Computed properties of Ca2Ti2S5O (Fmm2)

This crystal was derived from CaTiO3 (I4/mcm) by replacing 83.3% of the O by S in an ordered pattern.

Method
We optimised the atoms and lattice with plane-wave HSE06, keeping the symmetry. We then ran r2SCAN+D3(BJ) on the result. For comparison we relaxed it with r2SCAN and the machine-learned potential MACE-MPA-0.

Computing times, on virtual CPUs of a shared Intel Xeon server
Method | k-points | One run
HSE06 | 8×8×8 | 9.1 min on 12 CPUs
r2SCAN | 8×8×8 | 4.1 min on 1 CPU
r2SCAN+D3(BJ) | 8×8×8 | 4.9 min on 2 CPUs
MACE-MPA-0 | n/a | under 1 s on 1 CPU
One run is the wall time to compute the 10-atom cell from scratch, at fixed geometry with those k-points, plus any analysis of its bands, orbitals and charges, which differs between methods.

A machine-learned potential finds that this structure, once disturbed, distorts and gains at least 52 meV per atom. The formation energy's elemental references include the S8 molecule.

Structure
The crystal is orthorhombic (Fmm2). Its primitive cell in fractional coordinates:
a, b, c = 6.684, 6.684, 6.389 Å; α, β, γ = 123.53°, 123.53°, 86.79°
S 0.8219 0.3208 0.1427
S 0.6675 0.8325 0.5
S 0.1792 0.6781 0.8573
S 0.7576 0.7424 0
S 0.2576 0.2424 0
O 0.3041 0.1959 0.5
Ca 0.258 0.7819 0.5
Ca 0.7181 0.242 0.5
Ti 0.4944 0.4586 0.9531
Ti 0.0414 0.0056 0.0469

Stability
At 0 K, MACE-MPA-0 finds it unstable, with imaginary vibration at the zone centre (down to 97i cm⁻¹).

Properties
Property | HSE06 | r2SCAN | MACE-MPA-0 | r2SCAN+D3(BJ)
Band gap (eV) | 0.89 | 0.20 | n/a | 0.40
Formation energy (eV/atom) | −1.865 | −1.985 | −1.779 | n/a
Volume per atom (Å³) | 18.52 | 18.64 | 18.89 | n/a

In HSE06 the gap is nearly direct.